Relaxed structures: RbNa2AuO2

Films of RbNa2AuO2 were cut with (001), (010) or (100) faces. Each has the bulk's composition, and bare surfaces. The in-plane lattice was held at the bulk's, and all atoms relaxed.

RbNa2AuO2 (Pnnm), relaxed in HSE06:
{"group": "Pnnm", "cell": {"a": 5.627, "b": 10.123, "c": 4.038}, "sites": [["Au", "2c", 0, 0.5, 0], ["Na", "4g", 0.0603, 0.7259, 0.5], ["O", "4g", 0.2208, 0.6552, 0], ["Rb", "2a", 0, 0, 0]]}

The (001) surface of RbNa2AuO2 (Pnnm), 10.1 Å film, relaxed in HSE06:
30
Lattice="5.6239 0 0 0 10.1273 0 0 0 21.0404" pbc="T T F"
Au 2.812 0 6.519
Rb 2.812 5.064 6.497
O 1.666 1.645 6.589
Na 5.224 2.281 6.554
Na 0.4 7.846 6.554
O 3.958 8.482 6.589
O 4.384 3.5 8.402
Au 0 5.064 8.388
O 1.24 6.627 8.402
Na 2.51 2.254 8.527
Na 3.113 7.873 8.527
Rb 0 0 8.565
Au 2.812 0 10.52
O 1.575 1.587 10.52
Na 5.32 2.829 10.52
Rb 2.812 5.064 10.52
Na 0.304 7.298 10.52
O 4.049 8.541 10.52
Rb 0 0 12.476
Na 2.51 2.254 12.513
Na 3.113 7.873 12.513
O 4.384 3.5 12.639
O 1.24 6.627 12.639
Au 0 5.064 12.653
Au 2.812 0 14.522
O 1.666 1.645 14.451
Na 5.224 2.281 14.487
Rb 2.812 5.064 14.544
Na 0.4 7.846 14.487
O 3.958 8.482 14.451

The (001) surface of RbNa2AuO2 (Pnnm), 10.1 Å film, relaxed in PBEsol:
30
Lattice="5.5816 0 0 0 10.0528 0 0 0 21.0404" pbc="T T F"
Na 5.123 2.226 6.534
Rb 2.791 5.026 6.532
Na 0.458 7.826 6.534
Au 2.791 0 6.552
O 1.628 1.629 6.595
O 3.954 8.424 6.595
O 4.323 3.48 8.402
Au 0 5.026 8.397
O 1.259 6.573 8.402
Na 2.457 2.246 8.538
Na 3.125 7.807 8.538
Rb 0 0 8.586
Au 2.791 0 10.52
O 1.531 1.565 10.52
Na 5.251 2.813 10.52
Rb 2.791 5.026 10.52
Na 0.33 7.239 10.52
O 4.051 8.488 10.52
Rb 0 0 12.455
Na 2.457 2.246 12.502
Na 3.125 7.807 12.502
O 4.323 3.48 12.639
Au 0 5.026 12.643
O 1.259 6.573 12.639
O 1.628 1.629 14.445
O 3.954 8.424 14.445
Au 2.791 0 14.489
Na 5.123 2.226 14.506
Rb 2.791 5.026 14.508
Na 0.458 7.826 14.506

The (001) surface of RbNa2AuO2 (Pnnm), 10.1 Å film, relaxed in r2SCAN:
30
Lattice="5.6314 0 0 0 9.9018 0 0 0 21.0404" pbc="T T F"
Au 2.816 0 6.518
Na 5.187 2.21 6.526
Rb 2.816 4.951 6.483
Na 0.444 7.692 6.526
O 1.652 1.644 6.569
O 3.979 8.258 6.569
O 4.375 3.39 8.403
Au 0 4.951 8.391
O 1.256 6.511 8.403
Na 2.483 2.213 8.527
Na 3.149 7.689 8.527
Rb 0 0 8.571
Au 2.816 0 10.52
O 1.552 1.574 10.52
Na 5.295 2.772 10.52
Rb 2.816 4.951 10.52
Na 0.336 7.13 10.52
O 4.079 8.327 10.52
Rb 0 0 12.47
Na 2.483 2.213 12.513
Na 3.149 7.689 12.513
O 4.375 3.39 12.638
Au 0 4.951 12.65
O 1.256 6.511 12.638
Au 2.816 0 14.522
O 1.652 1.644 14.471
Na 5.187 2.21 14.515
Na 0.444 7.692 14.515
O 3.979 8.258 14.471
Rb 2.816 4.951 14.557

The (010) surface of RbNa2AuO2 (Pnnm), 10.1 Å film, relaxed in HSE06:
12
Lattice="4.0403 0 0 0 5.6239 0 0 0 22.5758" pbc="T T F"
Na 0 2.211 6.486
O 2.02 1.662 7.15
Rb 0 0.011 8.739
Au 2.02 2.878 8.739
O 2.02 4.103 10.329
Na 0 3.194 11.042
Na 2.02 0.382 11.534
O 0 1.291 12.247
Au 0 0.066 13.837
Rb 2.02 2.823 13.837
O 0 4.474 15.426
Na 2.02 5.023 16.089

The (010) surface of RbNa2AuO2 (Pnnm), 10.1 Å film, relaxed in PBEsol:
12
Lattice="4.0202 0 0 0 5.5816 0 0 0 22.5758" pbc="T T F"
Na 0 2.236 6.542
O 2.01 1.602 7.19
Rb 0 5.579 8.738
Au 2.01 2.837 8.764
O 2.01 4.088 10.328
Na 0 3.194 11.057
Na 2.01 0.403 11.518
O 0 1.298 12.248
Au 0 0.047 13.812
Rb 2.01 2.788 13.838
O 0 4.392 15.386
Na 2.01 5.027 16.034

The (010) surface of RbNa2AuO2 (Pnnm), 10.1 Å film, relaxed in r2SCAN:
12
Lattice="4.0448 0 0 0 5.6314 0 0 0 22.5758" pbc="T T F"
Na 0 2.236 6.583
O 2.022 1.623 7.221
Rb 0 0.01 8.793
Au 2.022 2.865 8.801
O 2.022 4.118 10.379
Na 0 3.226 11.06
Na 2.022 0.411 11.516
O 0 1.302 12.197
Au 0 0.049 13.774
Rb 2.022 2.826 13.783
O 0 4.439 15.355
Na 2.022 5.052 15.993

The (100) surface of RbNa2AuO2 (Pnnm), 11.2 Å film, relaxed in HSE06:
24
Lattice="10.1273 0 0 0 4.0403 0 0 0 23.899" pbc="T T F"
O 6.933 0 7.223
Rb 9.606 0 7.449
Na 7.156 2.02 7.612
Au 5.123 0 8.021
Na 2.84 2.02 8.319
O 3.338 0 8.976
O 8.841 2.02 9.148
Na 7.817 0 10
Au 0.196 2.02 10.462
Rb 4.954 2.02 10.74
Na 2.293 0 10.945
O 1.665 2.02 11.853
O 6.729 0 12.046
Na 7.357 2.02 12.954
Rb 10.018 0 13.159
Au 5.26 0 13.437
Na 2.754 2.02 13.899
O 3.778 0 14.751
O 8.402 2.02 14.923
Na 7.904 0 15.58
Au 0.059 2.02 15.878
Na 2.092 0 16.287
Rb 4.542 2.02 16.45
O 1.87 2.02 16.676

The (100) surface of RbNa2AuO2 (Pnnm), 11.2 Å film, relaxed in PBEsol:
24
Lattice="10.0528 0 0 0 4.0202 0 0 0 23.899" pbc="T T F"
O 6.891 0 7.169
Rb 9.541 0 7.483
Na 7.089 2.01 7.613
Au 5.113 0 8.038
Na 2.85 2.01 8.297
O 3.349 0 9.024
O 8.756 2.01 9.143
Na 7.753 0 10.027
Au 0.175 2.01 10.468
Rb 4.905 2.01 10.74
Na 2.265 0 10.954
O 1.629 2.01 11.867
O 6.656 0 12.032
Na 7.291 2.01 12.945
Rb 9.932 0 13.159
Au 5.202 0 13.431
Na 2.726 2.01 13.872
O 3.73 0 14.756
O 8.375 2.01 14.875
Na 7.876 0 15.602
Au 0.087 2.01 15.861
Na 2.063 0 16.286
Rb 4.515 2.01 16.416
O 1.864 2.01 16.73

The (100) surface of RbNa2AuO2 (Pnnm), 11.2 Å film, relaxed in r2SCAN:
24
Lattice="9.9018 0 0 0 4.0448 0 0 0 23.899" pbc="T T F"
O 6.801 0 7.156
Rb 9.474 0 7.462
Na 6.987 2.022 7.574
Au 5.007 0 8.009
Na 2.76 2.022 8.316
O 3.231 0 9.001
O 8.623 2.022 9.13
Na 7.639 0 9.971
Au 0.188 2.022 10.472
Rb 4.815 2.022 10.732
Na 2.242 0 10.988
O 1.645 2.022 11.888
O 6.596 0 12.011
Na 7.193 2.022 12.911
Rb 9.766 0 13.167
Au 5.139 0 13.427
Na 2.688 2.022 13.928
O 3.672 0 14.769
O 8.182 2.022 14.898
Na 7.71 0 15.583
Au 0.056 2.022 15.89
Na 2.036 0 16.325
Rb 4.523 2.022 16.437
O 1.85 2.022 16.743
